Relaxed structures: Fe

Films of Fe with (10-10) faces were cut to different thicknesses. Each has the bulk's composition, and bare surfaces. The in-plane lattice was held at the bulk's, and all atoms relaxed.

Fe (P6/mmm), spin-polarized, relaxed in PBEsol (VASP):
{"group": "P6/mmm", "cell": {"a": 3.804, "c": 2.389}, "sites": [["Fe", "1a", 0, 0, 0], ["Fe", "2d", "1/3", "2/3", 0.5]]}

Fe (P6/mmm), spin-polarized, relaxed in r2SCAN (GPAW) (doubtful):
{"group": "P6/mmm", "cell": {"a": 4.228, "c": 2.418}, "sites": [["Fe", "1a", 0, 0, 0], ["Fe", "2d", "1/3", "2/3", 0.5]]}

The (10-10) surface of Fe (P6/mmm), 4.5 Å film, spin-polarized, relaxed in PBEsol (VASP) (doubtful):
4
Lattice="3.8043 0 0 0 2.3887 0 0 0 16.3608" pbc="T T F"
Fe 1.902 0 6.449
Fe 0 1.194 7.478
Fe 1.902 1.194 8.883
Fe 0 0 9.912

The (10-10) surface of Fe (P6/mmm), 7.8 Å film, spin-polarized, relaxed in r2SCAN (GPAW) (doubtful):
7
Lattice="4.228 0 0 0 2.418 0 0 0 19.7217" pbc="T T F"
Fe 2.114 0 6.381
Fe 0 1.209 7.35
Fe 2.114 1.209 8.652
Fe 0 0 9.861
Fe 2.114 1.209 11.07
Fe 0 1.209 12.372
Fe 2.114 0 13.341
